Relaxed structures: Rh3PtGa2

One point defect at a time was put into Rh3PtGa2: Rh-on-Ga antisite; Rh vacancy (12-fold site); Pt vacancy. The perfect cell has 24 atoms. Its lattice was held, and the atoms relaxed.

Rh3PtGa2 (P2/m), relaxed in PBEsol:
{"group": "P2/m", "cell": {"a": 4.522, "b": 2.831, "c": 6.533, "beta": 98.67}, "sites": [["Ga", "2n", 0.2119, 0.5, 0.3215], ["Pt", "1e", 0.5, 0.5, 0], ["Rh", "1a", 0, 0, 0], ["Rh", "2m", 0.2755, 0, 0.648]]}

A neutral Rh-on-Ga antisite in Rh3PtGa2 (P2/m), 24-atom cell, relaxed in r2SCAN:
24
Lattice="-4.54 5.6942 -0.0262 -4.54 -5.6942 -0.0262 3.5396 0 6.5011" pbc="T T T"
Pt -6.812 -1.414 -0.038
Pt -2.272 -1.433 -0.012
Rh -4.536 -0.012 0.006
Pt -2.279 1.424 0.032
Rh -4.536 2.86 0.006
Rh -3.864 -4.271 2.063
Ga -3.884 -1.534 2.051
Ga -3.88 1.424 2.07
Ga -3.884 4.381 2.051
Rh -1.582 -2.869 2.278
Rh -6.122 0.022 2.251
Rh -1.602 -0.019 2.295
Rh -1.602 2.866 2.295
Rh -3.951 -0.024 4.133
Rh -3.951 2.871 4.133
Rh -3.948 -2.849 4.239
Rh 0.592 0.002 4.265
Ga -1.694 -4.271 4.371
Ga -1.653 -1.417 4.387
Ga -1.622 1.424 4.378
Ga -1.653 4.264 4.387
Rh -1.007 -2.857 6.417
Rh -5.547 0.01 6.391
Pt -3.272 1.424 6.408

A neutral Rh-on-Ga antisite in Rh3PtGa2 (P2/m), 24-atom cell, relaxed in PBEsol:
24
Lattice="-4.5218 5.6629 -0.0172 -4.5218 -5.6629 -0.0172 3.5126 0 6.4722" pbc="T T T"
Pt -6.786 -1.407 -0.025
Pt -2.264 -1.424 -0.008
Rh -4.519 -0.011 0.012
Pt -2.271 1.416 0.031
Rh -4.519 2.843 0.012
Rh -3.849 -4.247 2.062
Ga -3.871 -1.522 2.055
Ga -3.865 1.416 2.071
Ga -3.871 4.354 2.055
Rh -6.099 0.021 2.247
Rh -1.578 -2.852 2.264
Rh -1.598 -0.017 2.278
Rh -1.598 2.848 2.278
Rh -3.941 -0.022 4.141
Rh -3.941 2.854 4.141
Rh -3.944 -2.837 4.236
Rh 0.578 0.005 4.253
Ga -1.694 -4.247 4.357
Ga -1.656 -1.408 4.374
Ga -1.632 1.416 4.366
Ga -1.656 4.239 4.374
Rh -1.017 -2.841 6.403
Rh -5.539 0.01 6.385
Pt -3.274 1.416 6.405

A neutral Rh vacancy (12-fold site) in Rh3PtGa2 (P2/m), 24-atom cell, relaxed in r2SCAN:
{"group": "C2/m", "cell": {"a": 9.08, "b": 11.388, "c": 7.402, "beta": 118.9}, "sites": [["Ga", "8j", 0.0538, 0.3754, 0.321], ["Ga", "8j", 0.054, 0.1238, 0.3148], ["Pt", "8j", 0.2414, 0.1239, 0.0004], ["Rh", "2b", 0, 0.5, 0], ["Rh", "4g", 0, 0.2537, 0], ["Rh", "4i", 0.1831, 0, 0.6487], ["Rh", "4i", 0.1949, 0.5, 0.6461], ["Rh", "8j", 0.1861, 0.2506, 0.6474]]}

A neutral Rh vacancy (12-fold site) in Rh3PtGa2 (P2/m), 24-atom cell, relaxed in PBEsol:
{"group": "C2/m", "cell": {"a": 9.044, "b": 11.326, "c": 7.364, "beta": 118.71}, "sites": [["Ga", "8j", 0.0537, 0.3755, 0.3214], ["Ga", "8j", 0.0541, 0.1235, 0.3141], ["Pt", "8j", 0.2416, 0.1239, 0.0003], ["Rh", "2b", 0, 0.5, 0], ["Rh", "4g", 0, 0.2542, 0], ["Rh", "4i", 0.1838, 0, 0.6495], ["Rh", "4i", 0.1944, 0.5, 0.6478], ["Rh", "8j", 0.1865, 0.2504, 0.6489]]}

A neutral Pt vacancy in Rh3PtGa2 (P2/m), 24-atom cell, relaxed in r2SCAN:
{"group": "C2/m", "cell": {"a": 9.08, "b": 11.388, "c": 7.402, "beta": 118.9}, "sites": [["Ga", "4i", 0.1925, 0, 0.6831], ["Ga", "4i", 0.2095, 0.5, 0.6884], ["Ga", "8j", 0.1951, 0.25, 0.6772], ["Pt", "2b", 0, 0.5, 0], ["Pt", "4g", 0, 0.2508, 0], ["Rh", "8j", 0.0607, 0.3766, 0.3509], ["Rh", "8j", 0.068, 0.1254, 0.3537], ["Rh", "8j", 0.2437, 0.1242, 0.0008]]}

A neutral Pt vacancy in Rh3PtGa2 (P2/m), 24-atom cell, relaxed in PBEsol:
{"group": "C2/m", "cell": {"a": 9.044, "b": 11.326, "c": 7.364, "beta": 118.71}, "sites": [["Ga", "4i", 0.1923, 0, 0.6821], ["Ga", "4i", 0.2094, 0.5, 0.6883], ["Ga", "8j", 0.1946, 0.2497, 0.6768], ["Pt", "2b", 0, 0.5, 0], ["Pt", "4g", 0, 0.252, 0], ["Rh", "8j", 0.0603, 0.3768, 0.3497], ["Rh", "8j", 0.0676, 0.1255, 0.3517], ["Rh", "8j", 0.2433, 0.1242, 0.0006]]}
